Relaxed structures: Cu3In4

Biaxial strain was applied to Cu3In4 in the (100) plane. Positive strain is tensile. The atoms and the rest of the lattice relaxed, so that the only stress is the imposed one.

Cu3In4 (I4/mmm), unstable to distortion according to a learned potential, relaxed in PBEsol:
{"group": "I4/mmm", "cell": {"a": 3.105, "c": 27.225}, "sites": [["Cu", "2a", 0, 0, 0], ["Cu", "4e", 0, 0, 0.4546], ["In", "4e", 0, 0, 0.1067], ["In", "4e", 0, 0, 0.2998]]}

Cu3In4 (I4/mmm), -1.5% biaxial strain in the (100) plane, relaxed in r2SCAN:
{"group": "Immm", "cell": {"a": 3.072, "b": 3.18, "c": 27.217}, "sites": [["Cu", "2a", 0, 0, 0], ["Cu", "4i", 0, 0, 0.4546], ["In", "4i", 0, 0, 0.1065], ["In", "4i", 0, 0, 0.3001]]}

Cu3In4 (I4/mmm), -1.5% biaxial strain in the (100) plane, relaxed in PBEsol:
{"group": "Immm", "cell": {"a": 3.058, "b": 3.173, "c": 26.817}, "sites": [["Cu", "2a", 0, 0, 0], ["Cu", "4i", 0, 0, 0.4542], ["In", "4i", 0, 0, 0.1074], ["In", "4i", 0, 0, 0.2994]]}

Cu3In4 (I4/mmm), +1.5% biaxial strain in the (100) plane, relaxed in r2SCAN:
{"group": "Immm", "cell": {"a": 3.076, "b": 3.166, "c": 28.046}, "sites": [["Cu", "2b", 0, 0.5, 0.5], ["Cu", "4j", 0, 0.5, 0.0444], ["In", "4j", 0, 0.5, 0.1982], ["In", "4j", 0, 0.5, 0.3953]]}

Cu3In4 (I4/mmm), +1.5% biaxial strain in the (100) plane, relaxed in PBEsol:
{"group": "Immm", "cell": {"a": 3.057, "b": 3.151, "c": 27.633}, "sites": [["Cu", "2a", 0, 0, 0], ["Cu", "4i", 0, 0, 0.4551], ["In", "4i", 0, 0, 0.1061], ["In", "4i", 0, 0, 0.3003]]}

Cu3In4 (I4/mmm), +3% biaxial strain in the (100) plane, relaxed in r2SCAN:
{"group": "Immm", "cell": {"a": 3.037, "b": 3.213, "c": 28.46}, "sites": [["Cu", "2b", 0, 0.5, 0.5], ["Cu", "4j", 0, 0.5, 0.0438], ["In", "4j", 0, 0.5, 0.1967], ["In", "4j", 0, 0.5, 0.3964]]}

Cu3In4 (I4/mmm), +3% biaxial strain in the (100) plane, relaxed in PBEsol:
{"group": "Immm", "cell": {"a": 3.018, "b": 3.198, "c": 28.042}, "sites": [["Cu", "2a", 0, 0, 0], ["Cu", "4i", 0, 0, 0.4556], ["In", "4i", 0, 0, 0.1052], ["In", "4i", 0, 0, 0.301]]}

Cu3In4 (I4/mmm), +3% biaxial strain in the (100) plane, other dimensions held, relaxed in r2SCAN:
{"group": "Immm", "cell": {"a": 3.119, "b": 3.213, "c": 28.46}, "sites": [["Cu", "2b", 0, 0.5, 0.5], ["Cu", "4j", 0, 0.5, 0.0435], ["In", "4j", 0, 0.5, 0.1949], ["In", "4j", 0, 0.5, 0.3977]]}

Cu3In4 (I4/mmm), +3% biaxial strain in the (100) plane, other dimensions held, relaxed in PBEsol:
{"group": "Immm", "cell": {"a": 3.105, "b": 3.198, "c": 28.042}, "sites": [["Cu", "2b", 0, 0.5, 0.5], ["Cu", "4j", 0, 0.5, 0.044], ["In", "4j", 0, 0.5, 0.1978], ["In", "4j", 0, 0.5, 0.3961]]}
